Relaxed structures: Zr5Rh4Co

In Zr5Rh4Co, every Rh atom was replaced by Ru, Ir or Au. Each began in the structure of Zr5Rh4Co, and the atoms and the lattice relaxed within its symmetry.

Zr5Au4Co (P4/mmm), held on the lattice of Zr5Rh4Co, relaxed in PBEsol (VASP):
{"group": "P4/mmm", "cell": {"a": 3.237, "c": 16.109}, "sites": [["Au", "2h", 0.5, 0.5, 0.1025], ["Au", "2h", 0.5, 0.5, 0.3122], ["Co", "1d", 0.5, 0.5, 0.5], ["Zr", "1a", 0, 0, 0], ["Zr", "2g", 0, 0, 0.2085], ["Zr", "2g", 0, 0, 0.4138]]}
